Magnetic moments of Dy3CoGaSe7 (P63)

The starting structure is Materials Project mp-1191417.

VASP relaxed the atoms and the lattice in PBE, with PBE PAW potentials (Co, Ga_d, Se, Dy_3), a 520 eV cutoff, Gaussian smearing of 0.05 eV and 3×3×4 k-points along the computed cell's own vectors. The spins are collinear and spin–orbit coupling is left out, so no moment has an orbital part. An atom's moment is the part within a sphere round it, so the atoms' moments needn't add up to the cell's. In a test, such moments on V to Ni lay typically 0.2 to 0.4 μB from measured ordered moments. In a test, a search of spin orders like the one below ended with antiparallel spins for three in four known antiferromagnets, and with parallel ones for seven in eight ferromagnets.

Computing times, on virtual CPUs of a shared Intel Xeon server
Method | k-points | Work | Runs | Total CPU time
PBE (VASP) | 3×3×4 | 1 cell of 24 atoms, relaxed | 4 | 2.5 h
A total includes any relaxation, mostly from another method's geometry, and further runs for band edges, spin states, other properties or references, whose cells and meshes can differ.

The 4f electrons of Dy are frozen in the core, as in Dy³⁺, so no computed moment includes theirs. By Hund's rules the free ion has 10 μB, from spin and orbit together, and a crystal's field can lower that. The PBE formation energy is against the pure elements, each relaxed by the same method. It includes the fitted corrections of Wang et al. (2021) that the Materials Project uses: −0.472 eV for each Se. In a test on known compounds, such values lay typically 0.05 eV per atom from measured enthalpies, and over 0.18 in one case of ten. It doesn't show whether the crystal is stable against other compounds.

Net spin moment of the 24-atom cell, without the 4f electrons of Dy: PBE gives 2.00 μB
Formation energy: PBE gives −1.553 eV/atom
Volume: PBE gives 23.23 Å³ per atom

In PBE the state given has parallel spins, and no gap or one of under 0.1 eV. Its spins started with sizes of 4 μB on Co. The crystal was first relaxed from a start with parallel spins, and one other pattern of signs was then tried at that geometry. The first state is the one given. The other had antiparallel spins that cancel, and lay 69 meV per atom of Co above it. An order that wasn't tried may lie lower. The relaxation kept the symmetry of the atoms and their starting spins. Any distortions of under 0.02 Å were then averaged out.

The crystal is hexagonal (P63). Its 24-atom cell in fractional coordinates:
a, b, c = 9.954, 9.954, 6.499 Å; α, β, γ = 90°, 90°, 120°
Co 0 0 0.0191
Co 0 0 0.5191
Ga 0.3333 0.6667 0.5969
Ga 0.6667 0.3333 0.0969
Se 0.5614 0.4807 0.9408
Se 0.9192 0.4386 0.9408
Se 0.5193 0.0808 0.9408
Se 0.4386 0.5193 0.4408
Se 0.0808 0.5614 0.4408
Se 0.4807 0.9192 0.4408
Se 0.3333 0.6667 0.9675
Se 0.6667 0.3333 0.4675
Se 0.1267 0.8996 0.7724
Se 0.7729 0.8733 0.7724
Se 0.1004 0.2271 0.7724
Se 0.8733 0.1004 0.2724
Se 0.2271 0.1267 0.2724
Se 0.8996 0.7729 0.2724
Dy 0.8404 0.6268 0.6745
Dy 0.7864 0.1596 0.6745
Dy 0.3732 0.2136 0.6745
Dy 0.1596 0.3732 0.1745
Dy 0.2136 0.8404 0.1745
Dy 0.6268 0.7864 0.1745

Spin moments in μB, without the 4f electrons of Dy, in the same order of atoms:
PBE: 0.90 0.90 0.00 0.00 0.00 0.00 0.00 0.00 0.00 0.00 −0.01 −0.01 0.00 0.00 0.00 0.00 0.00 0.00 0.02 0.02 0.02 0.02 0.02 0.02